Relaxed structures: BiAsSe2Te

Sheets with different numbers of (0001) layers were taken from layered BiAsSe2Te, stacked as in the bulk. Indices refer to the conventional cell of the ordered crystal (R3m). Each sheet stands free in vacuum, and its atoms and in-plane lattice relaxed.

A sheet of BiAsSe2Te (R3m), 1 layer, relaxed in PBE+D3(BJ) (VASP):
5
Lattice="4.0127 0 0 -2.0064 3.4751 0 0 0 20.0157" pbc="T T F"
Se 2.006 1.158 6.473
Bi 0 2.317 8.125
Te 0 0 10.372
As 2.006 1.158 12.213
Se 0 2.317 13.543

A sheet of BiAsSe2Te (R3m), 2 layers, relaxed in PBE+D3(BJ) (VASP):
10
Lattice="4.0262 0 0 -2.0131 3.4868 0 0 0 29.4209" pbc="T T F"
Se 2.013 1.162 6.449
Bi 0 2.325 8.092
Te 0 0 10.335
As 2.013 1.162 12.161
Se 0 2.325 13.497
Se 0 0 15.925
Bi 2.013 1.162 17.583
Te 0 2.325 19.813
As 0 0 21.652
Se 2.013 1.162 22.971

A sheet of BiAsSe2Te (R3m), 3 layers, relaxed in PBE+D3(BJ) (VASP):
15
Lattice="4.0311 0 0 -2.0156 3.491 0 0 0 38.826" pbc="T T F"
Se 2.016 1.164 6.434
Bi 0 2.327 8.074
Te 0 0 10.313
As 2.016 1.164 12.136
Se 0 2.327 13.47
Se 0 0 15.89
Bi 2.016 1.164 17.542
Te 0 2.327 19.773
As 0 0 21.6
Se 2.016 1.164 22.929
Se 0 2.327 25.359
Bi 0 0 27.015
Te 2.016 1.164 29.244
As 0 2.327 31.08
Se 0 0 32.397
